Relaxed structures: Si4C3Ge

A uniaxial stress strained Si4C3Ge along [001]. Positive strain is tensile. The atoms and the rest of the lattice relaxed, so that the only stress is the imposed one.

Si4C3Ge (I-42m), relaxed in r2SCAN (VASP):
{"group": "I-42m", "cell": {"a": 4.664, "c": 9.226}, "sites": [["C", "2a", 0, 0, 0], ["C", "4d", 0, 0.5, 0.25], ["Ge", "2b", 0, 0, 0.5], ["Si", "8i", 0.219, 0.219, 0.864]]}

Si4C3Ge (I-42m), relaxed in LDA (GPAW):
{"group": "I-42m", "cell": {"a": 4.639, "c": 9.152}, "sites": [["C", "2a", 0, 0, 0], ["C", "4d", 0, 0.5, 0.25], ["Ge", "2b", 0, 0, 0.5], ["Si", "8i", 0.2174, 0.2174, 0.863]]}

Si4C3Ge (I-42m), -0.8% uniaxial strain along [001], relaxed in r2SCAN (VASP):
{"group": "I-42m", "cell": {"a": 4.674, "c": 9.152}, "sites": [["C", "2a", 0, 0, 0], ["C", "4d", 0, 0.5, 0.25], ["Ge", "2b", 0, 0, 0.5], ["Si", "8i", 0.2189, 0.2189, 0.8639]]}

Si4C3Ge (I-42m), -0.8% uniaxial strain along [001], relaxed in PBEsol (Quantum ESPRESSO):
{"group": "I-42m", "cell": {"a": 4.672, "c": 9.12}, "sites": [["C", "2a", 0, 0, 0], ["C", "4d", 0, 0.5, 0.25], ["Ge", "2b", 0, 0, 0.5], ["Si", "8i", 0.2176, 0.2176, 0.8631]]}

Si4C3Ge (I-42m), -0.8% uniaxial strain along [001], relaxed in LDA (GPAW):
{"group": "I-42m", "cell": {"a": 4.65, "c": 9.079}, "sites": [["C", "2a", 0, 0, 0], ["C", "4d", 0, 0.5, 0.25], ["Ge", "2b", 0, 0, 0.5], ["Si", "8i", 0.2173, 0.2173, 0.8629]]}

Si4C3Ge (I-42m), +0.8% uniaxial strain along [001], relaxed in r2SCAN (VASP):
{"group": "I-42m", "cell": {"a": 4.655, "c": 9.3}, "sites": [["C", "2a", 0, 0, 0], ["C", "4d", 0, 0.5, 0.25], ["Ge", "2b", 0, 0, 0.5], ["Si", "8i", 0.219, 0.219, 0.8641]]}

Si4C3Ge (I-42m), +0.8% uniaxial strain along [001], relaxed in PBEsol (Quantum ESPRESSO):
{"group": "I-42m", "cell": {"a": 4.652, "c": 9.268}, "sites": [["C", "2a", 0, 0, 0], ["C", "4d", 0, 0.5, 0.25], ["Ge", "2b", 0, 0, 0.5], ["Si", "8i", 0.2178, 0.2178, 0.8633]]}

Si4C3Ge (I-42m), +0.8% uniaxial strain along [001], relaxed in LDA (GPAW):
{"group": "I-42m", "cell": {"a": 4.63, "c": 9.225}, "sites": [["C", "2a", 0, 0, 0], ["C", "4d", 0, 0.5, 0.25], ["Ge", "2b", 0, 0, 0.5], ["Si", "8i", 0.2175, 0.2175, 0.8632]]}

Si4C3Ge (I-42m), +1.6% uniaxial strain along [001], relaxed in r2SCAN (VASP):
{"group": "I-42m", "cell": {"a": 4.647, "c": 9.374}, "sites": [["C", "2a", 0, 0, 0], ["C", "4d", 0, 0.5, 0.25], ["Ge", "2b", 0, 0, 0.5], ["Si", "8i", 0.2191, 0.2191, 0.8642]]}

Si4C3Ge (I-42m), +1.6% uniaxial strain along [001], relaxed in PBEsol (Quantum ESPRESSO):
{"group": "I-42m", "cell": {"a": 4.643, "c": 9.341}, "sites": [["C", "2a", 0, 0, 0], ["C", "4d", 0, 0.5, 0.25], ["Ge", "2b", 0, 0, 0.5], ["Si", "8i", 0.2179, 0.2179, 0.8634]]}

Si4C3Ge (I-42m), +1.6% uniaxial strain along [001], relaxed in LDA (GPAW):
{"group": "I-42m", "cell": {"a": 4.62, "c": 9.298}, "sites": [["C", "2a", 0, 0, 0], ["C", "4d", 0, 0.5, 0.25], ["Ge", "2b", 0, 0, 0.5], ["Si", "8i", 0.2176, 0.2176, 0.8633]]}

Si4C3Ge (I-42m), +1.6% uniaxial strain along [001], other dimensions held, relaxed in r2SCAN (VASP):
{"group": "I-42m", "cell": {"a": 4.664, "c": 9.374}, "sites": [["C", "2a", 0, 0, 0], ["C", "4d", 0, 0.5, 0.25], ["Ge", "2b", 0, 0, 0.5], ["Si", "8i", 0.2192, 0.2192, 0.8642]]}

Si4C3Ge (I-42m), +1.6% uniaxial strain along [001], other dimensions held, relaxed in PBEsol (Quantum ESPRESSO):
{"group": "I-42m", "cell": {"a": 4.662, "c": 9.341}, "sites": [["C", "2a", 0, 0, 0], ["C", "4d", 0, 0.5, 0.25], ["Ge", "2b", 0, 0, 0.5], ["Si", "8i", 0.218, 0.218, 0.8635]]}

Si4C3Ge (I-42m), +1.6% uniaxial strain along [001], other dimensions held, relaxed in LDA (GPAW):
{"group": "I-42m", "cell": {"a": 4.639, "c": 9.298}, "sites": [["C", "2a", 0, 0, 0], ["C", "4d", 0, 0.5, 0.25], ["Ge", "2b", 0, 0, 0.5], ["Si", "8i", 0.2177, 0.2177, 0.8634]]}
